Relaxed structures: LaScB2O6

A uniaxial stress strained LaScB2O6 along [11-20]. Positive strain is tensile. Indices refer to the conventional cell of the ordered crystal (R-3). The atoms and the rest of the lattice relaxed, so that the only stress is the imposed one.

LaScB2O6 (R-3), relaxed in SCAN (VASP):
{"group": "R-3", "cell": {"a": 4.974, "c": 16.435}, "sites": [["B", "6c", 0, 0, 0.2415], ["La", "3a", 0, 0, 0], ["O", "18f", 0.0384, 0.6249, 0.9102], ["Sc", "3b", 0, 0, 0.5]]}

LaScB2O6 (R-3), relaxed in vdW-DF-C09 (SIESTA):
{"group": "R-3", "cell": {"a": 4.982, "c": 16.275}, "sites": [["B", "6c", 0, 0, 0.2416], ["La", "3a", 0, 0, 0], ["O", "18f", 0.0347, 0.6214, 0.9106], ["Sc", "3b", 0, 0, 0.5]]}

LaScB2O6 (R-3), -1.5% uniaxial strain along [11-20], relaxed in r2SCAN (VASP):
{"group": "P-1", "cell": {"a": 4.909, "b": 4.986, "c": 6.224, "alpha": 66.41, "beta": 89.57, "gamma": 60.52}, "sites": [["B", "2i", 0.2384, 0.5169, 0.7238], ["La", "1a", 0, 0, 0], ["O", "2i", 0.0582, 0.4459, 0.2705], ["O", "2i", 0.2817, 0.7667, 0.7296], ["O", "2i", 0.4945, 0.2181, 0.7319], ["Sc", "1f", 0.5, 0, 0.5]]}

LaScB2O6 (R-3), -1.5% uniaxial strain along [11-20], relaxed in PBEsol (VASP):
{"group": "P-1", "cell": {"a": 4.892, "b": 4.97, "c": 6.187, "alpha": 66.34, "beta": 89.54, "gamma": 60.53}, "sites": [["B", "2i", 0.2384, 0.5167, 0.7239], ["La", "1a", 0, 0, 0], ["O", "2i", 0.0596, 0.4474, 0.2703], ["O", "2i", 0.2805, 0.7688, 0.7299], ["O", "2i", 0.497, 0.2165, 0.7323], ["Sc", "1f", 0.5, 0, 0.5]]}

LaScB2O6 (R-3), -1.5% uniaxial strain along [11-20], relaxed in SCAN (VASP):
{"group": "P-1", "cell": {"a": 4.899, "b": 4.975, "c": 6.198, "alpha": 66.38, "beta": 89.59, "gamma": 60.53}, "sites": [["B", "2i", 0.2384, 0.5169, 0.7238], ["La", "1a", 0, 0, 0], ["O", "2i", 0.0582, 0.446, 0.2704], ["O", "2i", 0.2817, 0.7667, 0.7296], ["O", "2i", 0.4944, 0.2181, 0.732], ["Sc", "1f", 0.5, 0, 0.5]]}

LaScB2O6 (R-3), -1.5% uniaxial strain along [11-20], relaxed in vdW-DF-C09 (SIESTA):
{"group": "P-1", "cell": {"a": 4.908, "b": 4.985, "c": 6.153, "alpha": 66.14, "beta": 89.54, "gamma": 60.51}, "sites": [["B", "2i", 0.2382, 0.5165, 0.7242], ["La", "1a", 0, 0, 0], ["O", "2i", 0.0619, 0.4432, 0.2695], ["O", "2i", 0.285, 0.7665, 0.7302], ["O", "2i", 0.4947, 0.2135, 0.733], ["Sc", "1f", 0.5, 0, 0.5]]}

LaScB2O6 (R-3), -0.75% uniaxial strain along [11-20], relaxed in r2SCAN (VASP):
{"group": "P-1", "cell": {"a": 4.946, "b": 4.984, "c": 6.219, "alpha": 66.38, "beta": 89.78, "gamma": 60.26}, "sites": [["B", "2i", 0.24, 0.517, 0.724], ["La", "1a", 0, 0, 0], ["O", "2i", 0.0547, 0.4456, 0.27], ["O", "2i", 0.2836, 0.7664, 0.7302], ["O", "2i", 0.4958, 0.218, 0.7312], ["Sc", "1f", 0.5, 0, 0.5]]}

LaScB2O6 (R-3), -0.75% uniaxial strain along [11-20], relaxed in PBEsol (VASP):
{"group": "P-1", "cell": {"a": 4.93, "b": 4.968, "c": 6.181, "alpha": 66.31, "beta": 89.78, "gamma": 60.26}, "sites": [["B", "2i", 0.24, 0.5169, 0.7242], ["La", "1a", 0, 0, 0], ["O", "2i", 0.0559, 0.4471, 0.2696], ["O", "2i", 0.2825, 0.7686, 0.7305], ["O", "2i", 0.4983, 0.2165, 0.7315], ["Sc", "1f", 0.5, 0, 0.5]]}

LaScB2O6 (R-3), -0.75% uniaxial strain along [11-20], relaxed in SCAN (VASP):
{"group": "P-1", "cell": {"a": 4.936, "b": 4.974, "c": 6.192, "alpha": 66.34, "beta": 89.81, "gamma": 60.26}, "sites": [["B", "2i", 0.24, 0.5171, 0.7241], ["La", "1a", 0, 0, 0], ["O", "2i", 0.0546, 0.4456, 0.2698], ["O", "2i", 0.2837, 0.7664, 0.7302], ["O", "2i", 0.4957, 0.2181, 0.7312], ["Sc", "1f", 0.5, 0, 0.5]]}

LaScB2O6 (R-3), -0.75% uniaxial strain along [11-20], relaxed in vdW-DF-C09 (SIESTA):
{"group": "P-1", "cell": {"a": 4.945, "b": 4.983, "c": 6.147, "alpha": 66.1, "beta": 89.77, "gamma": 60.26}, "sites": [["B", "2i", 0.24, 0.5167, 0.7245], ["La", "1a", 0, 0, 0], ["O", "2i", 0.0582, 0.4428, 0.2689], ["O", "2i", 0.2871, 0.7661, 0.731], ["O", "2i", 0.4961, 0.2136, 0.7323], ["Sc", "1f", 0.5, 0, 0.5]]}

LaScB2O6 (R-3), +0.75% uniaxial strain along [11-20], relaxed in r2SCAN (VASP):
{"group": "P-1", "cell": {"a": 4.983, "b": 4.983, "c": 6.188, "alpha": 113.52, "beta": 90.34, "gamma": 119.49}, "sites": [["B", "2i", 0.24, 0.4819, 0.7246], ["La", "1a", 0, 0, 0], ["O", "2i", 0.0527, 0.5557, 0.269], ["O", "2i", 0.2845, 0.2325, 0.7301], ["O", "2i", 0.4935, 0.7796, 0.7312], ["Sc", "1f", 0.5, 0, 0.5]]}

LaScB2O6 (R-3), +0.75% uniaxial strain along [11-20], relaxed in PBEsol (VASP):
{"group": "P-1", "cell": {"a": 4.966, "b": 4.966, "c": 6.15, "alpha": 113.58, "beta": 90.35, "gamma": 119.49}, "sites": [["B", "2i", 0.24, 0.482, 0.7247], ["La", "1a", 0, 0, 0], ["O", "2i", 0.0539, 0.5542, 0.2687], ["O", "2i", 0.2833, 0.2302, 0.7305], ["O", "2i", 0.496, 0.781, 0.7316], ["Sc", "1f", 0.5, 0, 0.5]]}

LaScB2O6 (R-3), +0.75% uniaxial strain along [11-20], relaxed in SCAN (VASP):
{"group": "P-1", "cell": {"a": 4.973, "b": 4.974, "c": 6.16, "alpha": 113.59, "beta": 90.34, "gamma": 119.5}, "sites": [["B", "2i", 0.2402, 0.482, 0.7246], ["La", "1a", 0, 0, 0], ["O", "2i", 0.0525, 0.5556, 0.269], ["O", "2i", 0.2847, 0.2328, 0.7303], ["O", "2i", 0.4936, 0.7796, 0.7313], ["Sc", "1f", 0.5, 0, 0.5]]}

LaScB2O6 (R-3), +0.75% uniaxial strain along [11-20], relaxed in vdW-DF-C09 (SIESTA):
{"group": "P-1", "cell": {"a": 4.982, "b": 4.982, "c": 6.112, "alpha": 90.37, "beta": 113.81, "gamma": 119.49}, "sites": [["B", "2i", 0.4822, 0.2402, 0.7252], ["La", "1a", 0, 0, 0], ["O", "2i", 0.2162, 0.5062, 0.2678], ["O", "2i", 0.233, 0.2884, 0.7313], ["O", "2i", 0.4413, 0.9439, 0.7322], ["Sc", "1g", 0, 0.5, 0.5]]}

LaScB2O6 (R-3), +1.5% uniaxial strain along [11-20], relaxed in r2SCAN (VASP):
{"group": "P-1", "cell": {"a": 4.982, "b": 4.983, "c": 6.164, "alpha": 113.42, "beta": 90.67, "gamma": 118.99}, "sites": [["B", "2i", 0.2388, 0.481, 0.7248], ["La", "1a", 0, 0, 0], ["O", "2i", 0.0539, 0.5565, 0.2687], ["O", "2i", 0.2839, 0.2314, 0.7297], ["O", "2i", 0.4903, 0.7772, 0.7318], ["Sc", "1f", 0.5, 0, 0.5]]}

LaScB2O6 (R-3), +1.5% uniaxial strain along [11-20], relaxed in PBEsol (VASP):
{"group": "P-1", "cell": {"a": 4.964, "b": 4.966, "c": 6.126, "alpha": 113.47, "beta": 90.68, "gamma": 118.98}, "sites": [["B", "2i", 0.2387, 0.4811, 0.7249], ["La", "1a", 0, 0, 0], ["O", "2i", 0.0552, 0.5551, 0.2685], ["O", "2i", 0.2825, 0.229, 0.73], ["O", "2i", 0.4929, 0.7786, 0.7321], ["Sc", "1f", 0.5, 0, 0.5]]}

LaScB2O6 (R-3), +1.5% uniaxial strain along [11-20], relaxed in SCAN (VASP):
{"group": "P-1", "cell": {"a": 4.973, "b": 4.974, "c": 6.136, "alpha": 113.48, "beta": 90.66, "gamma": 119.0}, "sites": [["B", "2i", 0.2388, 0.4811, 0.7248], ["La", "1a", 0, 0, 0], ["O", "2i", 0.0538, 0.5565, 0.2687], ["O", "2i", 0.2839, 0.2316, 0.7298], ["O", "2i", 0.4904, 0.7772, 0.7318], ["Sc", "1f", 0.5, 0, 0.5]]}

LaScB2O6 (R-3), +1.5% uniaxial strain along [11-20], relaxed in vdW-DF-C09 (SIESTA):
{"group": "P-1", "cell": {"a": 4.98, "b": 4.981, "c": 6.089, "alpha": 90.71, "beta": 113.69, "gamma": 118.98}, "sites": [["B", "2i", 0.4812, 0.2387, 0.7254], ["La", "1a", 0, 0, 0], ["O", "2i", 0.2188, 0.5095, 0.2673], ["O", "2i", 0.2316, 0.2874, 0.7308], ["O", "2i", 0.4403, 0.9426, 0.7325], ["Sc", "1g", 0, 0.5, 0.5]]}

LaScB2O6 (R-3), +1.5% uniaxial strain along [11-20], other dimensions held, relaxed in r2SCAN (VASP):
{"group": "P-1", "cell": {"a": 5.002, "b": 5.002, "c": 6.213, "alpha": 66.45, "beta": 66.45, "gamma": 60.74}, "sites": [["B", "2i", 0.2404, 0.242, 0.2756], ["La", "1a", 0, 0, 0], ["O", "2i", 0.0519, 0.7144, 0.7303], ["O", "2i", 0.2851, 0.4967, 0.2694], ["O", "2i", 0.4921, 0.9521, 0.2694], ["Sc", "1h", 0.5, 0.5, 0.5]]}

LaScB2O6 (R-3), +1.5% uniaxial strain along [11-20], other dimensions held, relaxed in PBEsol (VASP):
{"group": "P-1", "cell": {"a": 4.986, "b": 4.986, "c": 6.175, "alpha": 66.38, "beta": 66.38, "gamma": 60.74}, "sites": [["B", "2i", 0.2404, 0.2421, 0.2755], ["La", "1a", 0, 0, 0], ["O", "2i", 0.053, 0.7156, 0.7305], ["O", "2i", 0.2838, 0.4994, 0.269], ["O", "2i", 0.4948, 0.951, 0.2692], ["Sc", "1h", 0.5, 0.5, 0.5]]}

LaScB2O6 (R-3), +1.5% uniaxial strain along [11-20], other dimensions held, relaxed in SCAN (VASP):
{"group": "P-1", "cell": {"a": 4.993, "b": 4.993, "c": 6.186, "alpha": 66.39, "beta": 66.39, "gamma": 60.74}, "sites": [["B", "2i", 0.2404, 0.242, 0.2756], ["La", "1a", 0, 0, 0], ["O", "2i", 0.0518, 0.7144, 0.7303], ["O", "2i", 0.2851, 0.4966, 0.2693], ["O", "2i", 0.4921, 0.952, 0.2694], ["Sc", "1h", 0.5, 0.5, 0.5]]}

LaScB2O6 (R-3), +1.5% uniaxial strain along [11-20], other dimensions held, relaxed in vdW-DF-C09 (SIESTA):
{"group": "P-1", "cell": {"a": 5.002, "b": 5.002, "c": 6.139, "alpha": 66.15, "beta": 66.15, "gamma": 60.74}, "sites": [["B", "2i", 0.2406, 0.2424, 0.275], ["La", "1a", 0, 0, 0], ["O", "2i", 0.0553, 0.7102, 0.7312], ["O", "2i", 0.289, 0.4974, 0.2681], ["O", "2i", 0.4926, 0.9487, 0.2687], ["Sc", "1h", 0.5, 0.5, 0.5]]}
